Relaxed structures from a DFT study of interstitial O in AlN (P63mc)

They can include metastable forms and reference structures, such as a clean host or a free molecule. Learned potentials proposed many of the starting structures, and made any amorphous part.

A periodic cell (Al78N78O, charge +2, atomic moments summing to 1.5 μB), relaxed in r2SCAN:
157
Lattice="10.8748 2.6908 4.9791 6.2141 5.3816 -9.9581 -1.5535 8.0724 9.9581" pbc="T T T"
O 6.22 6.597 -7.715
Al 7.978 6.096 -7.331
N 10.877 6.288 -5.557
N 4.636 6.26 -5.507
N 7.795 6.263 -5.502
Al 6.215 7.168 -4.962
Al 12.433 7.181 -4.968
Al 4.661 4.456 -4.929
Al 9.346 7.19 -4.934
N 15.509 7.107 -3.073
N 6.216 7.183 -3.074
N 12.43 7.179 -3.061
N 7.768 9.868 -3.072
N 10.874 9.876 -3.074
N 14.007 9.861 -3.065
N 4.664 4.484 -3.049
N 7.762 4.486 -3.043
N 9.33 7.183 -3.048
Al 3.111 3.591 -2.477
Al 6.212 3.583 -2.461
Al 13.951 6.229 -2.48
Al 4.663 6.286 -2.475
Al 7.766 6.286 -2.476
Al 10.876 6.28 -2.465
Al 6.216 8.973 -2.475
Al 9.323 8.979 -2.477
Al 12.406 8.976 -2.483
Al 15.331 8.787 -2.358
N 1.562 0.895 -0.604
N 3.099 3.592 -0.575
N 6.21 3.587 -0.569
N 4.662 6.283 -0.577
N 7.762 6.283 -0.58
N 10.877 6.281 -0.559
N 13.985 6.275 -0.582
N 6.216 8.973 -0.58
N 9.324 8.982 -0.585
N 12.431 8.981 -0.587
N 4.663 11.666 -0.579
N 7.771 11.664 -0.584
N 10.877 11.669 -0.582
N 13.986 11.663 -0.583
Al 3.103 1.8 0.006
Al 4.66 4.49 0.011
Al 7.759 4.491 0.004
Al 10.876 4.487 0.021
Al 3.118 7.196 0.003
Al 6.212 7.181 0.011
Al 9.31 7.189 -0.013
Al 12.439 7.187 -0.008
Al 4.667 9.87 0.011
Al 7.768 9.869 0.004
Al 10.873 9.878 0.006
Al 13.964 9.884 0.039
Al 6.218 12.549 0
Al 9.323 12.56 0.008
N 3.087 1.786 1.917
N 4.655 4.482 1.913
N 7.757 4.492 1.904
N 1.588 4.551 1.888
N 3.127 7.192 1.903
N 6.214 7.175 1.909
N 9.303 7.194 1.885
N 12.454 7.202 1.889
N 7.772 9.85 1.902
N 4.666 9.86 1.91
N 10.878 9.876 1.903
N 13.985 9.881 1.922
N 6.246 12.491 1.906
N 9.323 12.562 1.912
N 12.432 12.561 1.908
N 15.542 12.562 1.909
N 10.877 4.497 1.958
Al 10.878 6.344 2.402
Al 3.108 3.594 2.506
Al 6.21 3.593 2.502
Al 9.29 3.574 2.455
Al 1.579 6.344 2.496
Al 4.667 6.28 2.499
Al 7.763 6.284 2.491
Al 3.115 8.974 2.5
Al 6.217 8.963 2.499
Al 9.328 8.981 2.488
Al 12.432 8.994 2.497
Al 4.666 11.632 2.508
Al 7.804 11.614 2.502
Al 10.881 11.667 2.498
Al 13.986 11.673 2.506
Al 12.428 14.348 2.498
Al 9.348 14.353 2.502
N 10.876 6.389 4.294
N 0.001 3.584 4.372
N 3.107 3.59 4.401
N 6.22 3.595 4.407
N 9.313 3.586 4.372
N 1.558 6.281 4.393
N 4.663 6.284 4.398
N 7.775 6.284 4.397
N 3.108 8.972 4.399
N 6.217 8.975 4.401
N 9.316 9.002 4.387
N 12.435 9.004 4.392
N 4.662 11.663 4.406
N 7.768 11.67 4.401
N 10.874 11.674 4.398
N 13.988 11.677 4.4
N 12.429 14.357 4.398
Al 10.875 4.556 4.569
Al 1.568 4.492 4.998
Al 4.664 4.495 4.985
Al 7.774 4.493 4.981
Al 3.115 7.181 4.992
Al 6.215 7.182 4.986
Al 9.306 7.22 4.951
Al 12.443 7.221 4.954
Al 1.558 9.864 4.985
Al 4.662 9.862 4.994
Al 7.763 9.879 4.989
Al 10.875 9.886 4.98
Al 6.216 12.531 5.033
Al 9.324 12.565 4.992
Al 12.429 12.56 4.984
Al 13.983 15.242 4.979
N 10.867 5.009 6.463
N 0.004 7.169 6.879
N 3.108 7.181 6.89
N 6.219 7.176 6.887
N 9.285 7.247 6.864
N 1.563 9.873 6.884
N 4.66 9.868 6.893
N 7.749 9.895 6.89
N 10.873 9.878 6.888
N 12.421 12.534 6.887
N 9.318 12.566 6.896
Al 0.032 8.954 7.437
Al 1.56 6.279 7.477
Al 4.662 6.287 7.477
Al 7.767 6.29 7.481
Al 10.872 6.596 7.524
Al 3.113 8.972 7.483
Al 6.21 8.973 7.478
Al 9.295 9.037 7.477
Al 7.765 11.679 7.497
Al 10.865 11.666 7.484
N 3.101 8.976 9.386
N 6.213 8.973 9.377
N 9.322 8.969 9.373
N 7.771 11.665 9.4
N 10.872 11.661 9.39
Al 6.213 7.182 9.967
Al 9.31 7.181 9.98
Al 4.661 9.868 9.969
Al 7.764 9.864 9.965
Al 10.877 9.863 9.961
N 4.664 9.874 11.87
N 7.769 9.859 11.863
Al 9.325 8.971 12.457

A periodic cell (Al78N78O, charge -1, atomic moments summing to 0.8 μB), relaxed in r2SCAN:
157
Lattice="10.8748 2.6908 4.9791 6.2141 5.3816 -9.9581 -1.5535 8.0724 9.9581" pbc="T T T"
Al 7.736 6.274 -7.466
N 7.762 6.284 -5.562
N 10.866 6.284 -5.578
N 4.662 6.452 -5.408
Al 4.663 4.506 -5.119
Al 9.323 7.177 -4.981
Al 12.432 7.174 -5.006
Al 6.255 7.228 -4.916
N 4.658 4.505 -3.128
N 7.78 4.503 -3.069
N 9.347 7.181 -3.079
N 12.485 7.172 -3.102
N 7.777 9.872 -3.073
N 10.892 9.859 -3.076
N 13.974 9.926 -3.08
N 6.248 7.201 -3.032
Al 3.119 3.598 -2.53
Al 6.202 3.606 -2.538
Al 4.663 6.288 -2.52
Al 7.792 6.288 -2.474
Al 10.916 6.285 -2.497
Al 14.077 6.284 -2.478
Al 6.215 8.989 -2.458
Al 9.332 8.971 -2.487
Al 12.461 8.961 -2.485
Al 15.535 9.221 -2.343
N 15.535 7.465 -2.157
N 4.751 11.643 -0.738
N 1.548 0.902 -0.593
N 3.111 3.595 -0.611
N 6.206 3.61 -0.622
N 4.659 6.288 -0.603
N 7.77 6.288 -0.579
N 10.87 6.289 -0.594
N 6.206 8.984 -0.566
N 9.321 8.974 -0.587
N 12.435 8.974 -0.581
N 7.777 11.665 -0.589
N 10.867 11.66 -0.597
N 13.964 11.689 -0.599
N 13.923 6.225 -0.522
Al 3.099 1.803 -0.01
Al 1.561 4.487 -0.011
Al 4.656 4.496 -0.014
Al 7.759 4.49 -0.015
Al 10.877 4.495 -0.004
Al 3.113 7.195 -0.007
Al 6.208 7.185 0
Al 9.323 7.18 0.003
Al 12.429 7.17 0.015
Al 7.764 9.872 0.009
Al 10.874 9.868 0.002
Al 6.209 12.557 -0.021
Al 9.319 12.562 0.002
Al 4.645 9.917 0.051
Al 13.944 9.92 0.063
N 3.085 1.79 1.895
N 0.006 1.856 1.901
N 1.571 4.503 1.889
N 4.66 4.486 1.891
N 7.77 4.478 1.89
N 10.873 4.489 1.898
N 3.117 7.17 1.894
N 6.23 7.158 1.903
N 9.325 7.179 1.903
N 12.416 7.19 1.917
N 7.776 9.867 1.908
N 10.869 9.876 1.902
N 13.958 9.895 1.947
N 12.417 12.545 1.865
N 15.538 12.537 1.867
N 6.162 12.554 1.881
N 9.306 12.56 1.901
N 4.708 9.81 1.955
Al 12.378 14.342 2.394
Al 3.109 3.586 2.481
Al 6.21 3.589 2.476
Al 9.323 3.592 2.47
Al 1.564 6.291 2.479
Al 4.668 6.278 2.484
Al 7.776 6.269 2.487
Al 10.875 6.281 2.496
Al 6.238 8.947 2.514
Al 3.112 8.961 2.499
Al 9.325 8.975 2.495
Al 12.417 8.98 2.507
Al 4.57 11.665 2.502
Al 7.734 11.666 2.485
Al 10.868 11.669 2.5
Al 13.976 11.688 2.512
Al 9.306 14.357 2.478
N 12.34 14.336 4.241
N 0.024 3.619 4.386
N 3.115 3.592 4.386
N 6.219 3.592 4.379
N 9.323 3.551 4.391
N 1.568 6.281 4.378
N 4.669 6.271 4.388
N 7.783 6.265 4.388
N 10.874 6.275 4.393
N 6.24 8.944 4.411
N 3.111 8.958 4.406
N 9.327 8.973 4.395
N 12.428 8.977 4.401
N 7.778 11.666 4.385
N 10.888 11.669 4.397
N 13.982 11.69 4.407
N 4.724 11.605 4.457
Al 13.984 15.142 4.666
Al 1.57 4.5 4.984
Al 4.671 4.481 4.981
Al 7.777 4.471 4.983
Al 10.869 4.477 4.986
Al 3.117 7.173 4.978
Al 6.225 7.16 4.979
Al 9.326 7.179 4.979
Al 1.545 9.846 4.993
Al 4.677 9.844 4.994
Al 7.772 9.873 4.981
Al 10.879 9.879 4.986
Al 6.219 12.551 4.989
Al 9.33 12.561 4.974
Al 12.443 12.605 5.023
O 13.993 14.301 6.183
N 0.031 7.186 6.84
N 3.115 7.167 6.877
N 6.203 7.194 6.877
N 9.321 7.19 6.882
N 1.554 9.854 6.894
N 4.657 9.859 6.897
N 7.77 9.878 6.883
N 10.868 9.858 6.883
N 12.391 12.504 6.928
N 9.32 12.562 6.877
Al 1.562 6.283 7.471
Al 4.664 6.275 7.465
Al 7.749 6.323 7.467
Al 10.899 6.327 7.468
Al 0 8.969 7.465
Al 3.105 8.963 7.466
Al 6.212 8.985 7.467
Al 9.319 8.979 7.471
Al 10.858 11.649 7.487
Al 7.768 11.674 7.47
N 3.096 8.97 9.362
N 6.206 8.985 9.367
N 9.318 8.971 9.37
N 10.857 11.648 9.379
N 7.767 11.67 9.37
Al 6.199 7.186 9.94
Al 9.322 7.169 9.94
Al 4.64 9.892 9.918
Al 7.766 9.876 9.942
Al 10.886 9.864 9.935
N 4.625 9.885 11.806
N 7.766 9.862 11.847
Al 9.364 8.954 12.354

A periodic cell (Al78N78O, charge +1, atomic moments summing to 0.7 μB), relaxed in r2SCAN:
157
Lattice="10.8748 2.6908 4.9791 6.2141 5.3816 -9.9581 -1.5535 8.0724 9.9581" pbc="T T T"
Al 7.771 6.272 -7.46
N 7.76 6.277 -5.564
N 10.869 6.278 -5.564
N 4.645 6.333 -5.486
Al 4.634 4.501 -4.979
Al 7.769 4.491 -4.972
Al 9.315 7.18 -4.976
Al 12.417 7.181 -4.976
Al 6.231 7.193 -4.941
N 4.653 4.489 -3.083
N 7.755 4.481 -3.077
N 6.211 7.172 -3.059
N 9.285 7.18 -3.078
N 12.339 7.187 -3.072
N 7.764 9.871 -3.078
N 10.857 9.878 -3.072
N 13.926 9.934 -3.073
N 15.079 7.439 -2.702
Al 3.102 3.589 -2.48
Al 6.199 3.596 -2.478
Al 4.652 6.281 -2.481
Al 7.752 6.275 -2.475
Al 10.805 6.28 -2.475
Al 6.223 8.963 -2.485
Al 9.31 8.973 -2.484
Al 12.395 8.987 -2.471
Al 13.729 6.198 -2.355
Al 15.479 9.229 -2.357
N 4.751 11.609 -0.694
N 1.546 0.89 -0.578
N 3.104 3.588 -0.582
N 6.206 3.592 -0.584
N 4.655 6.279 -0.582
N 7.767 6.269 -0.581
N 10.858 6.279 -0.577
N 6.232 8.952 -0.59
N 9.323 8.964 -0.583
N 12.421 8.972 -0.57
N 7.796 11.654 -0.595
N 10.879 11.661 -0.585
N 13.969 11.671 -0.585
N 13.927 6.265 -0.504
Al 3.104 1.795 0.005
Al 1.553 4.485 0.007
Al 4.654 4.487 0.01
Al 7.759 4.483 0.007
Al 10.871 4.485 0.007
Al 3.106 7.178 0.01
Al 6.215 7.163 0.003
Al 9.307 7.175 0.017
Al 4.686 9.844 -0.02
Al 7.775 9.863 0.002
Al 10.863 9.873 0.014
Al 6.25 12.546 -0.023
Al 9.334 12.56 0.007
Al 12.419 12.564 0.009
Al 12.384 7.191 0.056
Al 13.945 9.894 0.052
N -0.016 1.791 1.919
N 3.099 1.794 1.905
N 1.559 4.489 1.904
N 4.657 4.484 1.908
N 7.763 4.482 1.904
N 10.879 4.49 1.906
N 3.109 7.184 1.907
N 6.223 7.151 1.903
N 9.319 7.171 1.915
N 12.414 7.184 1.939
N 4.704 9.803 1.89
N 7.781 9.859 1.906
N 10.872 9.869 1.915
N 13.965 9.873 1.935
N 15.541 12.527 1.88
N 6.295 12.55 1.888
N 9.349 12.561 1.907
N 12.431 12.556 1.907
Al 3.107 3.588 2.497
Al 6.208 3.591 2.497
Al 9.32 3.614 2.468
Al 1.56 6.282 2.49
Al 4.66 6.276 2.496
Al 7.769 6.27 2.501
Al 10.868 6.278 2.516
Al 6.251 8.923 2.495
Al 3.114 8.971 2.501
Al 9.328 8.963 2.505
Al 12.417 8.976 2.522
Al 4.892 11.529 2.494
Al 7.828 11.65 2.499
Al 10.885 11.659 2.507
Al 13.983 11.667 2.502
Al 12.399 14.342 2.468
Al 9.315 14.353 2.495
N 4.64 11.674 4.343
N 0.005 3.589 4.389
N 3.106 3.59 4.394
N 6.211 3.589 4.399
N 9.318 3.586 4.379
N 1.559 6.28 4.386
N 4.661 6.282 4.394
N 7.766 6.279 4.4
N 10.869 6.27 4.414
N 3.101 8.978 4.398
N 6.213 8.974 4.392
N 9.321 8.969 4.405
N 12.424 8.973 4.413
N 7.768 11.66 4.398
N 10.88 11.664 4.411
N 13.984 11.671 4.404
N 12.425 14.354 4.38
Al 14.051 15.207 4.639
Al 1.557 4.49 4.983
Al 4.654 4.489 4.986
Al 7.758 4.487 4.983
Al 10.869 4.475 4.991
Al 3.109 7.177 4.982
Al 6.209 7.179 4.987
Al 9.317 7.176 4.993
Al 1.545 9.844 5.022
Al 4.654 9.864 4.986
Al 7.767 9.866 4.99
Al 10.872 9.866 4.995
Al 9.32 12.561 4.992
Al 12.433 12.566 4.992
O 14.472 14.969 6.407
N 0.025 7.186 6.859
N 3.11 7.187 6.879
N 6.192 7.206 6.884
N 9.317 7.18 6.896
N 1.55 9.863 6.907
N 4.651 9.883 6.88
N 7.764 9.869 6.89
N 10.871 9.863 6.894
N 9.31 12.558 6.894
N 12.42 12.572 6.899
Al 1.568 6.281 7.464
Al 4.652 6.288 7.474
Al 7.733 6.336 7.478
Al 10.89 6.301 7.473
Al -0.002 8.967 7.478
Al 3.106 8.972 7.482
Al 6.201 8.99 7.48
Al 9.315 8.974 7.484
Al 10.857 11.644 7.478
Al 7.755 11.657 7.482
N 3.106 8.971 9.378
N 6.21 8.979 9.385
N 9.318 8.971 9.389
N 7.762 11.656 9.386
N 10.87 11.663 9.372
Al 9.322 7.165 9.95
Al 10.886 9.868 9.949
Al 4.651 9.875 9.965
Al 7.764 9.867 9.977
N 4.65 9.873 11.862
N 7.776 9.86 11.905
Al 9.377 8.936 12.372

A periodic cell (Al32N32O, charge -2), relaxed in r2SCAN:
65
Lattice="7.7677 2.6908 -4.9791 -1.5535 8.0724 -4.9791 7.7677 2.6908 4.9791" pbc="T T T"
N 4.663 9.956 -8.244
N 7.752 9.822 -8.061
Al 6.142 8.868 -7.818
Al 3.307 8.915 -7.375
O 5.14 8.215 -6.549
N 7.741 6.317 -5.597
N 9.357 8.97 -5.551
N 10.884 11.622 -5.567
N 3.04 8.968 -5.461
N 4.628 6.16 -5.447
Al 12.453 12.565 -5.124
Al 7.754 4.515 -4.973
Al 9.312 7.189 -4.967
Al 6.137 7.268 -5.01
Al 10.928 9.842 -4.958
Al 4.678 4.421 -4.931
Al 3.117 7.147 -4.928
Al 4.693 9.787 -4.934
Al 7.906 9.914 -4.801
N 6.359 9.074 -4.727
N 1.611 4.455 -3.056
N 7.795 4.464 -3.079
N 9.352 7.173 -3.069
N 12.452 7.23 -3.052
N 10.923 9.842 -3.081
N 4.675 4.446 -3.043
N 10.853 4.481 -3.031
N 6.229 7.075 -3.011
N 3.097 7.161 -3.041
N 4.582 9.91 -2.979
N 7.96 9.934 -2.895
Al 6.277 8.986 -2.756
Al 9.323 3.546 -2.462
Al 6.241 3.571 -2.504
Al 4.666 6.242 -2.5
Al 7.805 6.249 -2.505
Al 1.55 6.255 -2.468
Al 10.919 6.286 -2.468
Al 3.091 8.96 -2.468
Al 3.157 3.553 -2.443
Al 9.424 8.955 -2.426
Al 12.534 9.126 -2.393
N 6.249 8.95 -0.666
N 6.239 3.534 -0.59
N 9.383 3.567 -0.56
N 4.67 6.238 -0.62
N 7.858 6.205 -0.632
N 10.907 6.233 -0.567
N 14.006 6.309 -0.614
N 1.548 0.93 -0.532
N 3.109 3.589 -0.546
N 9.354 8.921 -0.535
Al 6.273 7.119 -0.178
Al 7.779 9.855 -0.063
Al 7.809 4.428 0.006
Al 4.688 4.479 0.032
Al 9.361 7.129 0.023
Al 3.091 1.807 0.065
Al 10.931 4.459 0.055
N 6.352 7.048 1.663
N 7.835 4.442 1.907
N 10.973 4.469 1.956
Al 7.81 6.251 2.449
Al 6.222 3.618 2.49
Al 9.416 3.614 2.564

A periodic cell (Al32N32O, charge -2), relaxed in r2SCAN:
65
Lattice="7.7677 2.6908 -4.9791 -1.5535 8.0724 -4.9791 7.7677 2.6908 4.9791" pbc="T T T"
N 4.549 9.909 -8.124
N 7.74 9.88 -8.14
Al 6.133 8.985 -7.68
N 6.004 9.016 -5.855
N 9.374 9.003 -5.731
N 7.722 6.308 -5.573
N 3.03 8.997 -5.564
N 10.841 11.663 -5.576
N 4.7 6.32 -5.54
Al 7.683 9.742 -5.35
Al 4.645 4.519 -4.96
Al 3.138 7.191 -4.967
Al 4.612 9.882 -5.033
Al 10.837 9.873 -4.989
Al 12.385 12.569 -5.011
Al 7.699 4.562 -4.922
Al 6.288 7.348 -4.881
Al 9.192 7.298 -4.901
O 7.519 8.575 -4.07
N 1.517 4.463 -3.068
N 4.598 4.476 -3.06
N 3.118 7.2 -3.093
N 13.948 9.842 -3.127
N 4.712 9.852 -3.117
N 10.837 9.861 -3.074
N 7.713 4.486 -3.031
N 10.901 4.494 -3.026
N 9.345 7.143 -2.988
N 12.425 7.174 -3.037
N 6.12 7.052 -2.94
Al 9.302 3.584 -2.56
Al 1.544 6.293 -2.626
Al 6.359 8.93 -2.557
Al -0.049 3.61 -2.472
Al 6.156 3.593 -2.478
Al 3.142 8.966 -2.489
Al 12.423 8.988 -2.457
Al 10.813 11.666 -2.487
Al 3.058 3.606 -2.439
Al 4.591 6.245 -2.433
Al 7.738 6.269 -2.443
Al 10.885 6.271 -2.433
Al 9.291 8.964 -2.398
N 7.824 10.024 -2.244
N 9.288 3.543 -0.6
N 6.157 3.618 -0.574
N 7.765 6.256 -0.555
N 13.962 6.299 -0.592
N 3.048 3.651 -0.538
N 4.607 6.263 -0.548
N 10.88 6.252 -0.549
N 6.128 8.932 -0.534
N 9.412 8.908 -0.472
N 1.51 1.09 -0.414
Al 7.76 9.922 -0.276
Al 4.607 4.503 0.046
Al 7.749 4.462 0.014
Al 10.837 4.457 0.019
Al 9.322 7.142 0.033
Al 6.179 7.156 -0.03
Al 3.08 1.875 0.07
N 7.753 4.501 1.913
N 10.827 4.516 1.921
Al 6.227 3.574 2.492
Al 9.299 3.712 2.656

A periodic cell (Al32N32O), relaxed in r2SCAN:
65
Lattice="7.7677 2.6908 -4.9791 -1.5535 8.0724 -4.9791 7.7677 2.6908 4.9791" pbc="T T T"
N 7.794 9.842 -8.053
N 4.647 9.861 -8.061
Al 6.214 8.985 -7.461
N 4.652 6.28 -5.569
N 7.752 6.305 -5.635
N 9.334 8.941 -5.569
N 3.122 8.96 -5.565
N 6.227 8.981 -5.569
N 10.907 11.655 -5.567
Al 7.722 4.505 -5.122
Al 0.004 7.187 -4.98
Al 3.108 7.176 -4.967
Al 6.205 7.184 -4.984
Al 9.305 7.153 -4.985
Al 4.673 9.875 -4.992
Al 10.873 9.859 -4.982
Al 12.433 12.58 -4.982
Al 7.792 9.805 -4.911
N 7.288 4.651 -3.305
N 1.528 4.466 -3.095
N 4.537 4.492 -3.104
N 10.973 4.461 -3.091
N 3.097 7.178 -3.068
N 6.165 7.244 -3.082
N 9.291 7.152 -3.087
N 12.398 7.182 -3.091
N 4.689 9.892 -3.101
N 10.86 9.854 -3.082
N 13.944 9.889 -3.076
N 7.779 9.844 -3.029
Al 3.051 3.578 -2.469
Al 6.032 3.557 -2.504
Al 1.575 6.225 -2.488
Al 4.653 6.278 -2.499
Al 7.704 6.34 -2.466
Al 10.853 6.25 -2.5
Al 9.327 8.945 -2.474
Al 3.191 8.97 -2.491
Al 6.209 8.999 -2.468
Al 12.414 8.969 -2.49
Al 10.878 11.633 -2.475
Al 9.668 3.413 -2.308
O 8.325 4.522 -2.267
N 1.54 0.911 -0.588
N 3.099 3.577 -0.575
N 6.201 3.592 -0.622
N 4.655 6.279 -0.599
N 7.724 6.337 -0.557
N 10.848 6.256 -0.602
N 13.933 6.28 -0.648
N 6.212 8.996 -0.571
N 9.329 8.971 -0.578
N 9.461 3.505 -0.435
Al 7.82 4.477 -0.13
Al 3.116 1.782 -0.005
Al 4.652 4.492 -0.004
Al 6.181 7.201 0.014
Al 9.304 7.173 -0.006
Al 12.388 7.177 -0.024
Al 10.939 4.49 0.066
N 7.765 4.483 1.845
N 10.895 4.485 1.948
Al 6.199 3.606 2.436
Al 7.735 6.28 2.429
Al 9.317 3.586 2.458

A periodic cell (Al32N32O), relaxed in r2SCAN:
65
Lattice="7.7677 2.6908 -4.9791 -1.5535 8.0724 -4.9791 7.7677 2.6908 4.9791" pbc="T T T"
N 4.696 9.864 -8.061
N 7.795 9.678 -7.902
Al 6.196 8.917 -7.407
N 4.673 6.287 -5.563
N 7.747 6.38 -5.59
N 3.105 8.975 -5.582
N 10.932 11.654 -5.581
N 6.195 8.982 -5.53
N 9.369 8.973 -5.528
Al 7.724 4.609 -4.992
Al 3.106 7.175 -4.979
Al 6.206 7.209 -4.959
Al 9.35 7.184 -4.978
Al 4.661 9.881 -4.973
Al 7.787 9.869 -5.02
Al 10.912 9.872 -4.969
Al 12.48 12.563 -4.982
O 0.079 8.488 -4.708
N 1.597 4.453 -3.086
N 4.697 4.492 -3.104
N 7.774 4.514 -3.1
N 10.933 4.513 -3.088
N 3.123 7.172 -3.079
N 6.24 7.186 -3.071
N 9.348 7.172 -3.085
N 12.461 7.183 -3.087
N 13.98 9.845 -3.092
N 4.69 9.876 -3.076
N 7.796 9.889 -3.082
N 10.9 9.87 -3.071
Al 9.355 3.524 -2.656
Al 3.16 3.581 -2.509
Al 6.243 3.592 -2.507
Al 4.689 6.28 -2.503
Al 7.797 6.286 -2.49
Al 10.91 6.285 -2.502
Al 3.142 8.972 -2.495
Al 6.247 8.98 -2.495
Al 9.344 8.967 -2.502
Al 12.44 8.961 -2.48
Al 10.895 11.666 -2.509
Al 1.623 6.223 -2.424
N 1.564 1.407 -0.81
N 9.356 3.577 -0.664
N 6.232 3.589 -0.61
N 3.17 3.665 -0.613
N 4.678 6.28 -0.608
N 7.801 6.282 -0.595
N 10.933 6.262 -0.616
N 14.03 6.289 -0.608
N 6.231 8.912 -0.595
N 9.37 8.891 -0.6
Al 7.803 4.473 -0.068
Al 10.917 4.468 -0.069
Al 3.183 1.896 -0.002
Al 4.703 4.512 -0.007
Al 6.213 7.124 -0.009
Al 9.393 7.108 -0.007
Al 12.46 7.176 -0.016
Al 7.803 9.469 0.177
N 7.778 4.506 1.825
N 10.928 4.496 1.826
Al 9.35 3.633 2.347
Al 6.253 3.601 2.468
Al 7.783 6.286 2.47

A periodic cell (Al32N32O), relaxed in r2SCAN:
65
Lattice="7.7677 2.6908 -4.9791 -1.5535 8.0724 -4.9791 7.7677 2.6908 4.9791" pbc="T T T"
N 4.641 9.869 -8.016
N 7.741 9.89 -8.02
Al 3.094 8.966 -7.444
Al 6.198 8.97 -7.445
N 5.264 6.088 -5.723
O 3.773 6.043 -5.57
N 7.844 6.3 -5.554
N 3.072 8.994 -5.538
N 6.214 8.998 -5.542
N 9.311 8.983 -5.53
N 10.844 11.657 -5.532
Al 7.736 4.503 -4.967
Al 4.643 9.877 -4.957
Al 7.763 9.898 -4.951
Al 10.872 9.871 -4.954
Al -0.122 7.201 -4.938
Al 9.362 7.194 -4.948
Al 2.793 7.304 -4.857
Al 6.375 7.26 -4.896
Al 12.395 12.527 -4.938
N 1.555 4.507 -3.068
N 4.657 4.512 -3.087
N 7.751 4.504 -3.066
N 10.855 4.497 -3.066
N 12.419 7.16 -3.081
N 4.639 9.875 -3.065
N 7.756 9.887 -3.058
N 10.89 9.872 -3.051
N 14.012 9.903 -3.125
N 3.067 7.209 -3.021
N 6.214 7.207 -3.033
N 9.32 7.193 -3.046
Al 0.001 3.61 -2.479
Al 3.105 3.606 -2.492
Al 6.205 3.601 -2.48
Al 9.302 3.611 -2.466
Al 4.645 6.299 -2.48
Al 7.769 6.287 -2.461
Al 10.871 6.286 -2.456
Al 6.196 9.004 -2.461
Al 12.486 8.959 -2.545
Al 1.519 6.284 -2.444
Al 3.087 9.006 -2.441
Al 9.313 8.989 -2.45
N 1.53 0.916 -0.56
N 3.12 3.608 -0.593
N 6.211 3.591 -0.581
N 9.3 3.597 -0.568
N 10.855 6.228 -0.564
N 14.001 6.202 -0.563
N 4.653 6.278 -0.58
N 7.769 6.272 -0.577
N 6.154 8.967 -0.58
N 9.138 8.989 -0.556
Al 3.07 1.838 0.016
Al 4.665 4.484 0.008
Al 7.753 4.493 0.025
Al 10.847 4.472 0.034
Al 12.443 7.118 -0.004
Al 6.22 7.182 -0.02
Al 9.315 7.188 0.012
N 7.751 4.5 1.928
N 10.862 4.488 1.934
Al 6.206 3.591 2.523
Al 9.303 3.603 2.521
